Relaxed structures: La3Co2Ge4

Films of La3Co2Ge4 with (010) faces were cut to different thicknesses. Each has the bulk's composition, and bare surfaces. Indices refer to the conventional cell of the ordered crystal (C2/m). The in-plane lattice was held at the bulk's, and all atoms relaxed.

The (010) surface of La3Co2Ge4 (C2/m), 4.2 Å film, relaxed in PBEsol:
18
Lattice="8.1621 0.0001 0 -3.5213 10.8114 0 0 0 15.0833" pbc="T T F"
La 4.932 2.19 6.019
La -0.291 8.621 6.019
Ge -0.22 3.169 6.46
Ge 4.861 7.642 6.46
Co 2.063 2.674 6.962
Co 2.578 8.137 6.962
La 0 0 7.213
Ge 3.439 4.749 7.152
Ge 1.202 6.062 7.152
Ge 2.962 0.657 7.932
La -1.761 5.406 7.871
Ge 1.679 10.155 7.932
Co 4.339 2.732 8.121
Co 0.302 8.08 8.121
Ge 6.622 2.237 8.624
Ge -1.981 8.575 8.624
La 1.469 3.215 9.064
La 3.172 7.596 9.064

The (010) surface of La3Co2Ge4 (C2/m), 6.2 Å film, relaxed in PBEsol:
27
Lattice="8.1621 0.0001 0 -3.5213 10.8114 0 0 0 17.1666" pbc="T T F"
Ge 3.105 4.265 6.276
Ge 1.536 6.546 6.276
La 4.887 1.814 6.52
Ge -0.14 2.399 6.537
La -1.761 5.406 6.471
Ge 4.781 8.412 6.537
La -0.246 8.997 6.52
Co 2.093 2.484 7.395
Co 2.548 8.327 7.395
La 0 0 8.583
Ge 2.894 0.535 8.583
Ge 6.468 3.295 8.583
Co 4.097 3.607 8.583
La 0.993 4.561 8.583
La 3.648 6.25 8.583
Co 0.544 7.205 8.583
Ge -1.828 7.516 8.583
Ge 1.746 10.276 8.583
Co 2.093 2.484 9.771
Co 2.548 8.327 9.771
La 4.887 1.814 10.647
Ge -0.14 2.399 10.63
Ge 4.781 8.412 10.63
La -0.246 8.997 10.647
La -1.761 5.406 10.696
Ge 3.105 4.265 10.891
Ge 1.536 6.546 10.891

The (010) surface of La3Co2Ge4 (C2/m), 8.3 Å film, relaxed in PBEsol:
36
Lattice="8.1621 0.0001 0 -3.5213 10.8114 0 0 0 19.25" pbc="T T F"
La 4.845 1.698 6.356
Ge -0.344 2.404 6.394
La -1.761 5.406 6.391
Ge 4.985 8.408 6.394
La -0.204 9.113 6.356
Ge 3.317 4.4 6.484
Ge 1.324 6.411 6.484
Co 1.987 2.486 6.894
Co 2.654 8.326 6.894
La 0 0 8.473
Ge 6.427 3.183 8.493
Co 4.061 3.252 8.483
Ge -1.786 7.628 8.493
Co 0.58 7.56 8.483
Ge 2.816 1.23 8.608
Ge 1.825 9.582 8.608
La 1.119 4.13 8.66
La 3.522 6.682 8.66
La 5.282 1.276 10.59
Ge 3.586 4.176 10.642
Ge 1.055 6.636 10.642
La -0.642 9.536 10.59
Ge -0.026 2.222 10.757
Co 2.34 2.154 10.767
La -1.761 5.406 10.777
Ge 4.667 8.589 10.757
Co 2.3 8.657 10.767
Co 4.414 2.92 12.356
Co 0.227 7.891 12.356
Ge 3.084 1.005 12.765
Ge 1.556 9.806 12.765
La 0 0 12.859
Ge 6.745 3.002 12.856
La 1.556 3.707 12.894
La 3.085 7.104 12.894
Ge -2.104 7.81 12.856
